Relaxed structures: InSe

Biaxial strain was applied to a sheet of InSe in its plane. Positive strain is tensile. Only the atoms relaxed in the strained cells.

A sheet of InSe, relaxed in LDA (VASP):
4
Lattice="3.9703 0 0 -1.9851 5.4885 0 0 0 16.0865" pbc="T T F"
Se 1.985 2.38 6.367
In 0 1.328 7.728
In 1.985 4.16 8.359
Se 0 3.109 9.719

A sheet of InSe, +1% biaxial strain in its plane, relaxed in LDA (VASP):
4
Lattice="4.0101 0 0 -2.0051 5.5437 0 0 0 16.0865" pbc="T T F"
Se 2.005 2.384 6.39
In 0 1.34 7.742
In 2.005 4.204 8.345
Se 0 3.16 9.696

A sheet of InSe, +1% biaxial strain in its plane, relaxed in r2SCAN (VASP):
4
Lattice="4.0966 0 0 -2.0483 5.6268 0 0 0 16.0865" pbc="T T F"
Se 2.048 2.413 6.386
In 0 1.364 7.73
In 2.048 4.263 8.357
Se 0 3.214 9.7

A sheet of InSe, +2% biaxial strain in its plane, relaxed in LDA (VASP):
4
Lattice="4.0498 0 0 -2.0249 5.5986 0 0 0 16.0865" pbc="T T F"
Se 2.025 2.389 6.414
In 0 1.351 7.754
In 2.025 4.248 8.332
Se 0 3.21 9.673

A sheet of InSe, +2% biaxial strain in its plane, relaxed in r2SCAN (VASP):
4
Lattice="4.1371 0 0 -2.0686 5.6826 0 0 0 16.0865" pbc="T T F"
Se 2.069 2.417 6.409
In 0 1.377 7.744
In 2.069 4.306 8.342
Se 0 3.265 9.678

A sheet of InSe, +3% biaxial strain in its plane, relaxed in LDA (VASP):
4
Lattice="4.0895 0 0 -2.0448 5.6535 0 0 0 16.0865" pbc="T T F"
Se 2.045 2.396 6.437
In 0 1.363 7.765
In 2.045 4.291 8.322
Se 0 3.258 9.65

A sheet of InSe, +3% biaxial strain in its plane, relaxed in PBEsol (GPAW):
4
Lattice="4.1224 0 0 -2.0612 5.6863 0 0 0 16.0865" pbc="T T F"
Se 2.061 2.41 6.423
In 0 1.375 7.762
In 2.061 4.311 8.324
Se 0 3.276 9.663

A sheet of InSe, +3% biaxial strain in its plane, relaxed in r2SCAN (VASP):
4
Lattice="4.1777 0 0 -2.0888 5.7383 0 0 0 16.0865" pbc="T T F"
Se 2.089 2.424 6.432
In 0 1.389 7.756
In 2.089 4.349 8.33
Se 0 3.315 9.655
